Relaxed structures: Ni2P2S3Se3

In Ni2P2S3Se3, every P atom was replaced by As, Sb or Bi. Each began in the structure of Ni2P2S3Se3, and the atoms and the lattice relaxed within its symmetry.

Ni2P2S3Se3 (R3), spin-polarized, relaxed in optB88-vdW (SIESTA):
{"group": "R3", "cell": {"a": 6.078, "c": 19.22}, "sites": [["Ni", "3a", 0, 0, 0.1739], ["Ni", "3a", 0, 0, 0.8408], ["P", "3a", 0, 0, 0.4396], ["P", "3a", 0, 0, 0.5557], ["S", "9b", 0.0057, 0.3342, 0.9133], ["Se", "9b", 0, 0.6354, 0.4168]]}

Ni2As2S3Se3 (R3), relaxed in rev-vdW-DF2 (VASP) (doubtful: the cell's symmetry or starting geometry may have kept it from a lower structure):
{"group": "R3", "cell": {"a": 6.099, "c": 18.074}, "sites": [["As", "3a", 0, 0, 0.3981], ["As", "3a", 0, 0, 0.543], ["Ni", "3a", 0, 0, 0.1786], ["Ni", "3a", 0, 0, 0.8475], ["S", "9b", 0.0192, 0.3387, 0.9184], ["Se", "9b", 0.0021, 0.5844, 0.4258]]}

Ni2As2S3Se3 (R3), relaxed in optB88-vdW (SIESTA) (doubtful: the cell's symmetry or starting geometry may have kept it from a lower structure):
{"group": "R3", "cell": {"a": 6.245, "c": 18.171}, "sites": [["As", "3a", 0, 0, 0.4547], ["As", "3a", 0, 0, 0.6011], ["Ni", "3a", 0, 0, 0.1518], ["Ni", "3a", 0, 0, 0.8213], ["S", "9b", 0.0056, 0.3612, 0.4153], ["Se", "9b", 0.0823, 0.7466, 0.9083]]}

Ni2Sb2S3Se3 (R3), relaxed in rev-vdW-DF2 (VASP):
{"group": "R3", "cell": {"a": 6.232, "c": 19.541}, "sites": [["Ni", "3a", 0, 0, 0.1474], ["Ni", "3a", 0, 0, 0.8166], ["S", "9b", 0.053, 0.3334, 0.749], ["Sb", "3a", 0, 0, 0.4705], ["Sb", "3a", 0, 0, 0.6469], ["Se", "9b", 0.0287, 0.6941, 0.8905]]}

Ni2Sb2S3Se3 (R3), relaxed in optB88-vdW (SIESTA):
{"group": "R3", "cell": {"a": 6.37, "c": 19.965}, "sites": [["Ni", "3a", 0, 0, 0.1459], ["Ni", "3a", 0, 0, 0.8168], ["S", "9b", 0.0023, 0.3965, 0.4172], ["Sb", "3a", 0, 0, 0.4693], ["Sb", "3a", 0, 0, 0.6467], ["Se", "9b", 0.023, 0.6871, 0.8899]]}

Ni2Bi2S3Se3 (R3), relaxed in rev-vdW-DF2 (VASP):
{"group": "R3", "cell": {"a": 6.34, "c": 19.053}, "sites": [["Bi", "3a", 0, 0, 0.3763], ["Bi", "3a", 0, 0, 0.6358], ["Ni", "3a", 0, 0, 0.1598], ["Ni", "3a", 0, 0, 0.8291], ["S", "9b", 0.004, 0.3967, 0.4294], ["Se", "9b", 0.0676, 0.731, 0.9036]]}

Ni2Bi2S3Se3 (R3), relaxed in optB88-vdW (SIESTA):
{"group": "R3", "cell": {"a": 6.462, "c": 19.219}, "sites": [["Bi", "3a", 0, 0, 0.3782], ["Bi", "3a", 0, 0, 0.635], ["Ni", "3a", 0, 0, 0.1586], ["Ni", "3a", 0, 0, 0.829], ["S", "9b", 0.0051, 0.3996, 0.4289], ["Se", "9b", 0.0653, 0.7277, 0.9042]]}

Ni2As2S3Se3 (R3), held on the lattice of Ni2P2S3Se3, relaxed in r2SCAN+rVV10 (VASP):
{"group": "R3", "cell": {"a": 5.974, "c": 19.33}, "sites": [["As", "3a", 0, 0, 0.4583], ["As", "3a", 0, 0, 0.6217], ["Ni", "3a", 0, 0, 0.1517], ["Ni", "3a", 0, 0, 0.8194], ["S", "9b", 0.0013, 0.3552, 0.4155], ["Se", "9b", 0.0497, 0.7155, 0.9008]]}

Ni2As2S3Se3 (R3), held on the lattice of Ni2P2S3Se3, relaxed in rev-vdW-DF2 (VASP):
{"group": "R3", "cell": {"a": 5.969, "c": 18.94}, "sites": [["As", "3a", 0, 0, 0.3691], ["As", "3a", 0, 0, 0.5384], ["Ni", "3a", 0, 0, 0.1821], ["Ni", "3a", 0, 0, 0.851], ["S", "9b", 0.0254, 0.3355, 0.9205], ["Se", "9b", 0.0017, 0.6186, 0.4326]]}

Ni2As2S3Se3 (R3), held on the lattice of Ni2P2S3Se3, relaxed in optB88-vdW (SIESTA):
{"group": "R3", "cell": {"a": 6.078, "c": 19.219}, "sites": [["As", "3a", 0, 0, 0.3697], ["As", "3a", 0, 0, 0.5395], ["Ni", "3a", 0, 0, 0.1826], ["Ni", "3a", 0, 0, 0.8519], ["S", "9b", 0.029, 0.3348, 0.9202], ["Se", "9b", 0.0017, 0.6191, 0.4319]]}
